Na2V4O9 (C2/m)

The starting structure is that of K2Ti4O9 (C2/m), with Ti replaced by V, and K replaced by Na.

Method
VASP relaxed the atoms and the lattice in PBE+U, with PBE PAW potentials (O, Na_pv, V_pv), a 520 eV cutoff, Gaussian smearing of 0.05 eV, U = 3.25 eV on V d and 6×6×2 k-points along the computed cell's own vectors. r2SCAN was run once at that geometry, with no U, from the same starting spins. The spins are collinear and spin–orbit coupling is left out, so no moment has an orbital part. An atom's moment is the part within a sphere round it, so the atoms' moments needn't add up to the cell's. In a test, such moments on V to Ni lay typically 0.2 to 0.4 μB from measured ordered moments. In a test, a search of spin orders like the one below ended with antiparallel spins for three in four known antiferromagnets, and with parallel ones for seven in eight ferromagnets.

Computing times, on virtual CPUs of a shared server
Method | k-points | Work | Runs | Total CPU time
PBE+U (VASP) | 6×6×2 | 1 cell of 30 atoms, relaxed | 5 | 8 h
r2SCAN (VASP) | 6×6×2 | 1 cell of 30 atoms, fixed geometry | 1 | 3.3 h
A total includes any relaxation, mostly from another method's geometry, and further runs for band edges, spin states, other properties or references, whose cells and meshes can differ.

A machine-learned potential finds that the relaxed structure, once disturbed, distorts and gains about 12 meV per atom or more. The PBE+U formation energy is against the pure elements, each relaxed by the same method but with no U on V. It includes the fitted corrections of Wang et al. (2021) that the Materials Project uses: −0.687 eV for each O and −1.700 eV for each V. In a test on known compounds, such values lay typically 0.05 eV per atom from measured enthalpies, and over 0.18 in one case of ten. It doesn't show whether the crystal is stable against other compounds.

Results
Property | Method and value
Net spin moment of the 30-atom cell | PBE+U gives 8.00 μB, r2SCAN gives 8.00 μB
Formation energy | PBE+U gives −2.400 eV/atom
Volume | PBE+U gives 12.42 Å³ per atom

In PBE+U the state given has parallel spins, and a gap at the computed k-points. Its spins started with sizes of 3 μB on V. The crystal was first relaxed from a start with parallel spins, and two other patterns of signs were then tried at that geometry. The first state is the one given. The nearest other had antiparallel spins that cancel, and lay 3 meV per atom of V above it. So small a difference leaves the true order open. The relaxation kept the symmetry of the atoms and their starting spins. Any distortions of under 0.02 Å were then averaged out.

Structure
The crystal is monoclinic, C2/m (No. 12), with a = 16.989 Å, b = 3.826 Å, c = 11.926 Å, β = 106.0°. These and the sites are of the conventional cell, and the computed one has 30 atoms.

Element | Site | Position | Spin moment in PBE+U (μB) | Spin moment in r2SCAN (μB)
O | 4i | 0.2251, 0, 0.3008 | 0.00 | 0.00
O | 4i | 0.6868, 0, 0.1443 | −0.02 | −0.02
O | 4i | 0.3571, 0, 0.6385 | −0.02 | −0.02
O | 4i | 0.2693, 0, 0.0764 | −0.02 | −0.02
O | 4i | 0.0685, 0, 0.1827 | −0.07 | −0.08
O | 4i | 0.0168, 0, 0.3845 | −0.10 | −0.11
O | 4i | 0.8900, 0, 0.0381 | 0.04 | 0.04
O | 4i | 0.1555, 0, 0.7462 | −0.07 | −0.08
O | 4i | 0.1762, 0, 0.5331 | −0.08 | −0.10
Na | 4i | 0.4109, 0, 0.3893 | 0.00 | 0.00
Na | 4i | 0.4712, 0, 0.1291 | 0.00 | 0.00
V | 4i | 0.2506, 0, 0.6666 | 1.09 | 1.11
V | 4i | 0.1545, 0, 0.1284 | 1.05 | 1.05
V | 4i | 0.1112, 0, 0.3655 | 1.02 | 0.95
V | 4i | 0.7980, 0, 0.1031 | 1.04 | 1.05